Relaxed structures: Fe

Films of Fe with (0001) faces were cut to different thicknesses. Each has the bulk's composition, and bare surfaces. The in-plane lattice was held at the bulk's, and all atoms relaxed.

Fe (R-3m), relaxed in PBEsol (our DFT code):
{"group": "R-3m", "cell": {"a": 2.425, "c": 17.389}, "sites": [["Fe", "3a", 0, 0, 0], ["Fe", "6c", 0, 0, 0.2208]]}

Fe (R-3m), relaxed in BEEF-vdW (VASP):
{"group": "R-3m", "cell": {"a": 2.461, "c": 17.649}, "sites": [["Fe", "3a", 0, 0, 0], ["Fe", "6c", 0, 0, 0.2208]]}

The (0001) surface of Fe (R-3m), 3.9 Å film, relaxed in PBEsol (our DFT code):
2
Lattice="2.4247 0 0 -1.2123 2.0998 0 0 0 14.957" pbc="T T F"
Fe 0 1.4 6.585
Fe 1.212 0.7 8.372

The (0001) surface of Fe (R-3m), 3.9 Å film, relaxed in BEEF-vdW (VASP):
2
Lattice="2.4611 0 0 -1.2306 2.1314 0 0 0 14.957" pbc="T T F"
Fe 0 1.421 6.568
Fe 1.231 0.71 8.389

The (0001) surface of Fe (R-3m), 3.9 Å film, relaxed in r2SCAN (VASP):
2
Lattice="2.4305 0 0 -1.2152 2.1048 0 0 0 14.957" pbc="T T F"
Fe 0 1.403 6.584
Fe 1.215 0.702 8.373

The (0001) surface of Fe (R-3m), 7.7 Å film, spin-polarized, relaxed in PBEsol (our DFT code):
4
Lattice="2.4247 0 0 -1.2123 2.0998 0 0 0 18.7964" pbc="T T F"
Fe 0 1.4 6.53
Fe 1.212 0.7 8.433
Fe 0 1.4 10.363
Fe 1.212 0.7 12.266

The (0001) surface of Fe (R-3m), 7.7 Å film, spin-polarized, relaxed in r2SCAN (VASP) (doubtful):
4
Lattice="2.4305 0 0 -1.2152 2.1048 0 0 0 18.7964" pbc="T T F"
Fe 0 1.403 6.103
Fe 1.215 0.702 8.289
Fe 0 1.403 10.507
Fe 1.215 0.702 12.693

The (0001) surface of Fe (R-3m), 13.5 Å film, relaxed in PBEsol (our DFT code):
7
Lattice="2.4247 0 0 -1.2123 2.0998 0 0 0 24.5928" pbc="T T F"
Fe 0 1.4 6.566
Fe 1.212 0.7 8.426
Fe 0 1.4 10.339
Fe 1.212 0.7 12.296
Fe 0 0 14.254
Fe 1.212 0.7 16.167
Fe 0 0 18.026

The (0001) surface of Fe (R-3m), 13.5 Å film, relaxed in BEEF-vdW (VASP):
7
Lattice="2.4611 0 0 -1.2306 2.1314 0 0 0 24.5928" pbc="T T F"
Fe 0 1.421 6.476
Fe 1.231 0.71 8.367
Fe 0 1.421 10.31
Fe 1.231 0.71 12.296
Fe 0 0 14.283
Fe 1.231 0.71 16.226
Fe 0 0 18.117

The (0001) surface of Fe (R-3m), 13.5 Å film, relaxed in r2SCAN (VASP):
7
Lattice="2.4305 0 0 -1.2152 2.1048 0 0 0 24.5928" pbc="T T F"
Fe 0 1.403 6.558
Fe 1.215 0.702 8.418
Fe 0 1.403 10.335
Fe 1.215 0.702 12.296
Fe 0 0 14.258
Fe 1.215 0.702 16.175
Fe 0 0 18.035

The (0001) surface of Fe (R-3m), 19.3 Å film, relaxed in PBEsol (our DFT code):
10
Lattice="2.4247 0 0 -1.2123 2.0998 0 0 0 30.3892" pbc="T T F"
Fe 0 1.4 6.565
Fe 1.212 0.7 8.423
Fe 0 1.4 10.333
Fe 1.212 0.7 12.299
Fe 0 0 14.248
Fe 1.212 0.7 16.142
Fe 0 0 18.09
Fe 0 1.4 20.056
Fe 0 0 21.966
Fe 0 1.4 23.825

The (0001) surface of Fe (R-3m), 19.3 Å film, relaxed in BEEF-vdW (VASP):
10
Lattice="2.4611 0 0 -1.2306 2.1314 0 0 0 30.3892" pbc="T T F"
Fe 0 1.421 6.429
Fe 1.231 0.71 8.32
Fe 0 1.421 10.259
Fe 1.231 0.71 12.254
Fe 0 0 14.233
Fe 1.231 0.71 16.156
Fe 0 0 18.136
Fe 0 1.421 20.13
Fe 0 0 22.069
Fe 0 1.421 23.96

The (0001) surface of Fe (R-3m), 19.3 Å film, relaxed in r2SCAN (VASP):
10
Lattice="2.4305 0 0 -1.2152 2.1048 0 0 0 30.3892" pbc="T T F"
Fe 0 1.403 6.552
Fe 1.215 0.702 8.412
Fe 0 1.403 10.325
Fe 1.215 0.702 12.295
Fe 0 0 14.247
Fe 1.215 0.702 16.142
Fe 0 0 18.094
Fe 0 1.403 20.065
Fe 0 0 21.977
Fe 0 1.403 23.837
